Relaxed structures: Ni3Sn

In Ni3Sn, every Ni atom was replaced by Li, Pd, Pt or Au. Each began in the structure of Ni3Sn, and the atoms and the lattice relaxed within its symmetry.

Ni3Sn (Fm-3m), unstable to distortion according to a learned potential, relaxed in PBEsol (VASP):
{"group": "Fm-3m", "cell": {"a": 5.848}, "sites": [["Ni", "4a", 0, 0, 0], ["Ni", "8c", 0.25, 0.25, 0.25], ["Sn", "4b", 0, 0, 0.5]]}

Ni3Sn (Fm-3m), unstable to distortion according to a learned potential, relaxed in LDA (GPAW):
{"group": "Fm-3m", "cell": {"a": 5.779}, "sites": [["Ni", "4a", 0, 0, 0], ["Ni", "8c", 0.25, 0.25, 0.25], ["Sn", "4b", 0, 0, 0.5]]}

Ni3Sn (Fm-3m), unstable to distortion according to a learned potential, relaxed in OFR2 (VASP):
{"group": "Fm-3m", "cell": {"a": 5.849}, "sites": [["Ni", "4a", 0, 0, 0], ["Ni", "8c", 0.25, 0.25, 0.25], ["Sn", "4b", 0, 0, 0.5]]}

Li3Sn (Fm-3m), relaxed in PBEsol (VASP):
{"group": "Fm-3m", "cell": {"a": 6.504}, "sites": [["Li", "4a", 0, 0, 0], ["Li", "8c", 0.25, 0.25, 0.25], ["Sn", "4b", 0, 0, 0.5]]}

Li3Sn (Fm-3m), relaxed in LDA (GPAW):
{"group": "Fm-3m", "cell": {"a": 6.413}, "sites": [["Li", "4a", 0, 0, 0], ["Li", "8c", 0.25, 0.25, 0.25], ["Sn", "4b", 0, 0, 0.5]]}

Li3Sn (Fm-3m), relaxed in r2SCAN (GPAW):
{"group": "Fm-3m", "cell": {"a": 6.591}, "sites": [["Li", "4a", 0, 0, 0], ["Li", "8c", 0.25, 0.25, 0.25], ["Sn", "4b", 0, 0, 0.5]]}

Li3Sn (Fm-3m), relaxed in OFR2 (VASP):
{"group": "Fm-3m", "cell": {"a": 6.516}, "sites": [["Li", "4a", 0, 0, 0], ["Li", "8c", 0.25, 0.25, 0.25], ["Sn", "4b", 0, 0, 0.5]]}

Pd3Sn (Fm-3m), unstable to distortion according to a learned potential, relaxed in PBEsol (VASP):
{"group": "Fm-3m", "cell": {"a": 6.318}, "sites": [["Pd", "4a", 0, 0, 0], ["Pd", "8c", 0.25, 0.25, 0.25], ["Sn", "4b", 0, 0, 0.5]]}

Pd3Sn (Fm-3m), unstable to distortion according to a learned potential, relaxed in LDA (GPAW):
{"group": "Fm-3m", "cell": {"a": 6.262}, "sites": [["Pd", "4a", 0, 0, 0], ["Pd", "8c", 0.25, 0.25, 0.25], ["Sn", "4b", 0, 0, 0.5]]}

Pd3Sn (Fm-3m), unstable to distortion according to a learned potential, relaxed in OFR2 (VASP):
{"group": "Fm-3m", "cell": {"a": 6.327}, "sites": [["Pd", "4a", 0, 0, 0], ["Pd", "8c", 0.25, 0.25, 0.25], ["Sn", "4b", 0, 0, 0.5]]}

Pt3Sn (Fm-3m), unstable to distortion according to a learned potential, relaxed in PBEsol (VASP):
{"group": "Fm-3m", "cell": {"a": 6.386}, "sites": [["Pt", "4a", 0, 0, 0], ["Pt", "8c", 0.25, 0.25, 0.25], ["Sn", "4b", 0, 0, 0.5]]}

Pt3Sn (Fm-3m), unstable to distortion according to a learned potential, relaxed in LDA (GPAW):
{"group": "Fm-3m", "cell": {"a": 6.335}, "sites": [["Pt", "4a", 0, 0, 0], ["Pt", "8c", 0.25, 0.25, 0.25], ["Sn", "4b", 0, 0, 0.5]]}

Pt3Sn (Fm-3m), unstable to distortion according to a learned potential, relaxed in r2SCAN (GPAW):
{"group": "Fm-3m", "cell": {"a": 6.428}, "sites": [["Pt", "4a", 0, 0, 0], ["Pt", "8c", 0.25, 0.25, 0.25], ["Sn", "4b", 0, 0, 0.5]]}

Pt3Sn (Fm-3m), unstable to distortion according to a learned potential, relaxed in OFR2 (VASP):
{"group": "Fm-3m", "cell": {"a": 6.396}, "sites": [["Pt", "4a", 0, 0, 0], ["Pt", "8c", 0.25, 0.25, 0.25], ["Sn", "4b", 0, 0, 0.5]]}

Au3Sn (Fm-3m), unstable to distortion according to a learned potential, relaxed in PBEsol (VASP):
{"group": "Fm-3m", "cell": {"a": 6.688}, "sites": [["Au", "4a", 0, 0, 0], ["Au", "8c", 0.25, 0.25, 0.25], ["Sn", "4b", 0, 0, 0.5]]}

Au3Sn (Fm-3m), unstable to distortion according to a learned potential, relaxed in LDA (GPAW):
{"group": "Fm-3m", "cell": {"a": 6.648}, "sites": [["Au", "4a", 0, 0, 0], ["Au", "8c", 0.25, 0.25, 0.25], ["Sn", "4b", 0, 0, 0.5]]}

Au3Sn (Fm-3m), unstable to distortion according to a learned potential, relaxed in r2SCAN (GPAW):
{"group": "Fm-3m", "cell": {"a": 6.78}, "sites": [["Au", "4a", 0, 0, 0], ["Au", "8c", 0.25, 0.25, 0.25], ["Sn", "4b", 0, 0, 0.5]]}

Au3Sn (Fm-3m), unstable to distortion according to a learned potential, relaxed in OFR2 (VASP):
{"group": "Fm-3m", "cell": {"a": 6.709}, "sites": [["Au", "4a", 0, 0, 0], ["Au", "8c", 0.25, 0.25, 0.25], ["Sn", "4b", 0, 0, 0.5]]}

Pd3Sn (Fm-3m), held on the lattice of Ni3Sn, relaxed in PBEsol (VASP):
{"group": "Fm-3m", "cell": {"a": 5.848}, "sites": [["Pd", "4a", 0, 0, 0], ["Pd", "8c", 0.25, 0.25, 0.25], ["Sn", "4b", 0, 0, 0.5]]}

Pd3Sn (Fm-3m), held on the lattice of Ni3Sn, relaxed in LDA (GPAW):
{"group": "Fm-3m", "cell": {"a": 5.779}, "sites": [["Pd", "4a", 0, 0, 0], ["Pd", "8c", 0.25, 0.25, 0.25], ["Sn", "4b", 0, 0, 0.5]]}

Pd3Sn (Fm-3m), held on the lattice of Ni3Sn, relaxed in r2SCAN (GPAW):
{"group": "Fm-3m", "cell": {"a": 5.866}, "sites": [["Pd", "4a", 0, 0, 0], ["Pd", "8c", 0.25, 0.25, 0.25], ["Sn", "4b", 0, 0, 0.5]]}

Pd3Sn (Fm-3m), held on the lattice of Ni3Sn, relaxed in OFR2 (VASP):
{"group": "Fm-3m", "cell": {"a": 5.849}, "sites": [["Pd", "4a", 0, 0, 0], ["Pd", "8c", 0.25, 0.25, 0.25], ["Sn", "4b", 0, 0, 0.5]]}
